Tetragonal Fe5CuPd2N2 from first principles

Fe5CuPd2N2 was derived from Mn3PdN (Pm-3m) by replacing Mn by Cu, then replacing 83.3% of the Cu by Fe in an ordered pattern.

VASP relaxed the cell in PBE, with PBE PAW potentials (N, Fe, Cu, Pd), a 520 eV cutoff, Gaussian smearing of 0.1 eV. A copy was also relaxed with the machine-learned potential SevenNet-l3i5.

Computing times, on virtual CPUs of a shared server
Method | k-points | One run
PBE (VASP) | 9×9×9 | 2.4 min on 8 CPUs
SevenNet-l3i5 | n/a | under 1 s on 1 CPU
One run is the wall time to compute the 10-atom cell from scratch, at fixed geometry with those k-points, plus any analysis of its bands, orbitals and charges, which differs between methods.

The density of states is a broadened average over interpolated bands, and can be 20% or more from the value at the Fermi level itself. Bulk Fe5CuPd2N2 was computed with parallel spins. At its relaxed geometry under PBE, one antiparallel start ends about 110 meV per magnetic atom higher, and no other order was tried.

Property | PBE | SevenNet-l3i5
Formation energy (eV/atom) | −0.073 | −0.143
Spin moment per atom (μB) | 1.37 | n/a
Volume per atom (Å³) | 11.56 | 11.64
Bulk modulus (GPa) | n/a | 128
Density of states within 0.4 eV of E_F (states/eV per atom) | 0.79 | n/a

It has no band gap in PBE, and the states at the Fermi level are mainly Fe d.

At 0 K, SevenNet-l3i5 finds no imaginary vibration in a supercell of 80 atoms. Its PBE energy of mixing from Cu3PdN and Fe3PdN in the Pm-3m structure is +11 meV/atom.

data_Fe5CuPd2N2
_symmetry_space_group_name_H-M 'I4/mmm'
_symmetry_Int_Tables_number 139
_cell_length_a 5.441
_cell_length_b 5.441
_cell_length_c 7.809
_cell_angle_alpha 90
_cell_angle_beta 90
_cell_angle_gamma 90
loop_
_atom_site_label
_atom_site_fract_x
_atom_site_fract_y
_atom_site_fract_z
N1 0 0 0.2463
Fe1 0.25 0.25 0.25
Fe2 0 0 0
Cu1 0 0 0.5
Pd1 0 0.5 0